Relaxed structures: TiNiSi4

In TiNiSi4 at 20 GPa, every Ni atom was replaced by Co, Pd or Pt. Each began in the structure of TiNiSi4, and the atoms and the lattice relaxed at 20 GPa within its symmetry.

TiCoSi4 (F222), at 20 GPa, relaxed in PBEsol (GPAW):
{"group": "F222", "cell": {"a": 4.389, "b": 7.541, "c": 8.326}, "sites": [["Co", "4d", 0.25, 0.25, 0.75], ["Si", "8f", 0, 0.167, 0], ["Si", "8i", 0.25, 0.0817, 0.25], ["Ti", "4b", 0, 0, 0.5]]}

TiPdSi4 (F222), at 20 GPa, relaxed in PBEsol (GPAW):
{"group": "F222", "cell": {"a": 4.559, "b": 7.666, "c": 8.645}, "sites": [["Pd", "4d", 0.25, 0.25, 0.75], ["Si", "8f", 0, 0.1614, 0], ["Si", "8i", 0.25, 0.0832, 0.25], ["Ti", "4b", 0, 0, 0.5]]}

TiPtSi4 (F222), at 20 GPa, relaxed in PBEsol (GPAW):
{"group": "F222", "cell": {"a": 4.542, "b": 7.612, "c": 8.822}, "sites": [["Pt", "4d", 0.25, 0.25, 0.75], ["Si", "8f", 0, 0.1616, 0], ["Si", "8i", 0.25, 0.0839, 0.25], ["Ti", "4b", 0, 0, 0.5]]}
